Relaxed structures: ZrTi3V2Si6

One point defect at a time was put into ZrTi3V2Si6: Si-on-Ti antisite (next to 8 Si and 4 Ti); Zr-on-Ti antisite (next to 8 Si, 2 Ti and 2 Zr); Zr-on-V antisite (next to 8 Si, 2 Ti and 2 V). The perfect cell has 24 atoms. Its lattice was held, and the atoms relaxed.

A neutral Si-on-Ti antisite (next to 8 Si and 4 Ti) in ZrTi3V2Si6 (Pm), 24-atom cell, relaxed in r2SCAN:
24
Lattice="-4.2125 -3.8502 -0.0046 4.2125 -3.8502 0.0046 0.0116 3.8502 10.6567" pbc="T T T"
Si -1.934 -5.774 0.14
Zr -4.064 -3.85 0.116
Zr 0.149 -3.85 0.083
Si -1.934 -1.926 0.14
Si 0.361 -5.784 1.979
V -1.973 -3.85 2.033
V 2.268 -3.85 2.029
Si 0.361 -1.916 1.979
V 0.141 -3.85 3.451
V 0.144 0 3.527
Si -1.771 -1.92 3.553
Si 2.441 -1.93 3.558
Si -3.971 -1.951 5.197
Si 0.242 -1.9 5.202
Ti -1.809 -3.85 5.288
Ti 2.106 -3.85 5.297
Si -1.773 -1.93 7.011
Si 2.44 -1.921 7.016
Ti 0.183 0 6.992
Si 0.179 -3.85 7.071
Ti -2.02 0 8.689
Ti 2.347 0 8.701
Si 0.248 -1.916 8.754
Si 0.248 1.916 8.754

A neutral Si-on-Ti antisite (next to 8 Si and 4 Ti) in ZrTi3V2Si6 (Pm), 24-atom cell, relaxed in PBEsol:
24
Lattice="-4.1989 -3.8306 -0.0041 4.1989 -3.8306 0.0041 0.0104 3.8306 10.5697" pbc="T T T"
Si -1.909 -5.744 0.129
Zr -4.036 -3.831 0.11
Zr 0.166 -3.831 0.083
Si -1.909 -1.917 0.129
Si 0.33 -5.754 1.953
V -1.952 -3.831 2.002
V 2.273 -3.831 2
Si 0.33 -1.907 1.953
V 0.155 -3.831 3.429
Si -1.785 -1.912 3.523
Si 2.413 -1.919 3.528
V 0.158 0 3.497
Ti -1.798 -3.831 5.247
Si -3.953 -1.937 5.16
Si 0.245 -1.893 5.164
Ti -2.072 0 5.248
Ti 0.187 0 6.936
Si 0.19 -3.831 7.017
Si -1.82 -1.916 6.958
Si 2.379 -1.915 6.962
Ti -1.984 0 8.635
Ti 2.342 0 8.638
Si 0.237 -1.904 8.692
Si 0.237 1.904 8.692

A neutral Zr-on-Ti antisite (next to 8 Si, 2 Ti and 2 Zr) in ZrTi3V2Si6 (Pm), 24-atom cell, relaxed in r2SCAN:
24
Lattice="-4.2125 -3.8502 -0.0046 4.2125 -3.8502 0.0046 0.0116 3.8502 10.6567" pbc="T T T"
Zr -4.092 -3.85 0.13
Zr 0.238 -3.85 0.133
Si -1.901 -5.779 0.251
Si -1.901 -1.921 0.251
Si 0.332 -5.776 1.996
V -1.935 -3.85 1.974
V 2.275 -3.85 2.043
Si 0.332 -1.924 1.996
V 0.17 -3.85 3.522
Si -1.79 -1.934 3.528
Si 2.423 -1.917 3.533
V 0.17 0 3.523
Ti -1.92 -3.85 5.198
Si -3.96 -1.925 5.177
Si 0.252 -1.925 5.181
Ti -1.919 0 5.221
Ti 0.175 -3.85 6.951
Si -1.885 -1.953 6.961
Si 2.328 -1.897 6.965
Ti 0.213 0 6.951
Si 0.204 -1.925 8.748
Si 0.204 1.925 8.748
Zr -1.913 0 8.822
Ti 2.298 0 8.753

A neutral Zr-on-Ti antisite (next to 8 Si, 2 Ti and 2 Zr) in ZrTi3V2Si6 (Pm), 24-atom cell, relaxed in PBEsol:
24
Lattice="-4.1989 -3.8306 -0.0041 4.1989 -3.8306 0.0041 0.0104 3.8306 10.5697" pbc="T T T"
Zr -4.072 -3.831 0.122
Zr 0.231 -3.831 0.126
Si -1.89 -5.755 0.228
Si -1.89 -1.906 0.228
V -1.931 -3.831 1.947
Si 0.324 -5.747 1.973
V 2.266 -3.831 2.015
Si 0.324 -1.914 1.973
V 0.167 -3.831 3.498
Si -1.786 -1.923 3.501
Si 2.413 -1.907 3.505
V 0.166 0 3.501
Si -3.944 -1.915 5.142
Si 0.255 -1.916 5.146
Ti -1.916 -3.831 5.159
Ti -1.915 0 5.184
Ti 0.172 -3.831 6.901
Si -1.877 -1.945 6.908
Si 2.322 -1.886 6.912
Ti 0.21 0 6.901
Si 0.205 -1.914 8.685
Ti 2.29 0 8.693
Si 0.205 1.914 8.685
Zr -1.908 0 8.752

A neutral Zr-on-V antisite (next to 8 Si, 2 Ti and 2 V) in ZrTi3V2Si6 (Pm), 24-atom cell, relaxed in r2SCAN:
24
Lattice="-4.2125 -3.8502 -0.0046 4.2125 -3.8502 0.0046 0.0116 3.8502 10.6567" pbc="T T T"
Zr -3.999 -3.85 0.009
Si -1.891 -5.775 0.112
Zr 0.214 -3.85 0.07
Si -1.891 -1.925 0.112
Si 0.219 -5.846 1.864
V -1.95 -3.85 1.893
V 2.383 -3.85 1.898
Si 0.219 -1.855 1.864
Zr 0.217 -3.85 3.549
Si -1.889 -1.925 3.513
Si 2.323 -1.925 3.518
V 0.217 0 3.509
Ti -1.93 -3.85 5.306
Si -3.992 -1.984 5.325
Si 0.221 -1.866 5.329
Ti -1.844 0 5.306
Ti 0.221 -3.85 7.039
Si -1.885 -1.925 7.062
Si 2.327 -1.925 7.066
Ti 0.221 0 7.08
Si 0.22 -1.925 8.767
Ti -1.882 0 8.796
Ti 2.327 0 8.8
Si 0.22 1.925 8.767

A neutral Zr-on-V antisite (next to 8 Si, 2 Ti and 2 V) in ZrTi3V2Si6 (Pm), 24-atom cell, relaxed in PBEsol:
24
Lattice="-4.1989 -3.8306 -0.0041 4.1989 -3.8306 0.0041 0.0104 3.8306 10.5697" pbc="T T T"
Zr -3.986 -3.831 0.005
Si -1.885 -5.746 0.104
Zr 0.213 -3.831 0.066
Si -1.885 -1.915 0.104
Si 0.217 -5.818 1.849
Si 0.217 -1.843 1.849
V -1.941 -3.831 1.872
V 2.372 -3.831 1.876
Zr 0.216 -3.831 3.523
Si -1.883 -1.915 3.487
Si 2.316 -1.915 3.491
V 0.216 0 3.489
Ti -1.921 -3.831 5.263
Si -3.98 -1.977 5.281
Si 0.219 -1.854 5.285
Ti -1.842 0 5.262
Ti 0.22 -3.831 6.983
Si -1.88 -1.915 7.005
Si 2.319 -1.915 7.009
Ti 0.22 0 7.023
Si 0.219 -1.913 8.7
Ti -1.877 0 8.729
Ti 2.319 0 8.733
Si 0.219 1.913 8.7
